Ti6AlGaC2 (Fm-3m)

Ti6AlGaC2 was modelled from Ti3AlC (Pm-3m) by replacing 50% of the Al by Ga in an ordered pattern.

How was it computed?
r2SCAN: meta-GGA DFT (VASP), gave the structure
PBEsol: plane-wave DFT (Quantum ESPRESSO), relaxed for itself

Computing times, on virtual CPUs of a shared Intel Xeon server
Method | k-points | One run
r2SCAN (VASP) | 7×7×7 | not given
PBEsol (Quantum ESPRESSO) | 7×7×7 | 1.9 min on 4 CPUs
r2SCAN+rVV10 (VASP) | 7×7×7 | not given
HSE06 (VASP) | 6×6×6 | not given
HSEsol (VASP) | 6×6×6 | not given
PBEsol+DMFT (w2dynamics) | 10×10×10 | not given
One run is the wall time to compute the 10-atom cell from scratch, at fixed geometry with those k-points, plus any analysis of its bands, orbitals and charges, which differs between methods. HSE06 (VASP) takes its exact exchange from every second k-point along each axis. HSEsol (VASP) takes its exact exchange from every second k-point along each axis. DMFT's k-points and times are for primitive cells, which can have fewer atoms, and one run covers its bands and all the iterations of its loop.

The formation energy's elemental references include diamond-cubic C. The thermal expansion is from quasi-harmonic theory to first order, for the perfect crystal. Against 74 measured crystals, r2SCAN's mean coefficient was typically 10% off, and one time in ten 30% or more. PBEsol's was no worse, at 9% and 21%. The phonons were computed in supercells, with k-meshes of their own and a smearing of 0.3 eV. The learned potential's expansion is only a rough guide: typically 10% off PBEsol's, and at times a third or more. A metal's electrons add a small part, which the learned potential leaves out. The heat capacity is that of harmonic phonons and any free electrons at the static lattice, with the work of expansion. Against 65 measured crystals, the heat capacity in r2SCAN or PBEsol was typically 1.5% off, and one time in ten 5% or more.

What does the calculation predict?
Method | Formation energy (eV/atom) | Volume per atom (Å³) | Mean linear thermal expansion coefficient at 300 K (10⁻⁶/K) | Heat capacity at constant pressure at 300 K (J/(K·mol of atoms))
r2SCAN | −0.711 | 14.40 | 6.59 | 21.0
PBEsol | −0.671 | 14.08 | n/a | n/a

It has no band gap in r2SCAN, and the states at the Fermi level are mainly Ti d. It has none in HSE06 or HSEsol either. Dynamical mean-field theory (PBEsol+DMFT in w2dynamics; U = 3.7 eV and J = 0.57 eV on Ti d) describes the paramagnet at 600 K. Such results depend on U and J. The paramagnet is a Fermi liquid. It has a mass enhancement of 1.2 and no large unscreened d moment.

What is known of its stability?
At 0 K, r2SCAN finds no imaginary vibration at the zone centre.

Where are the atoms?
The crystal is cubic (Fm-3m). Its primitive cell in JSON:
{"lattice_angstrom": [[4.1605, 0.0, 4.1605], [0.0, 4.1605, 4.1605], [-4.1605, 0.0, 4.1605]], "species": ["C", "C", "Ga", "Al", "Ti", "Ti", "Ti", "Ti", "Ti", "Ti"], "fractional": [[0.25, 0.5, 0.75], [0.75, 0.5, 0.25], [0.0, 0.0, 0.0], [0.5, 0.0, 0.5], [0.0, 0.5, 0.0], [0.5, 0.5, 0.5], [0.5, 0.0, 0.0], [0.0, 0.0, 0.5], [0.0, 0.5, 0.5], [0.5, 0.5, 0.0]]}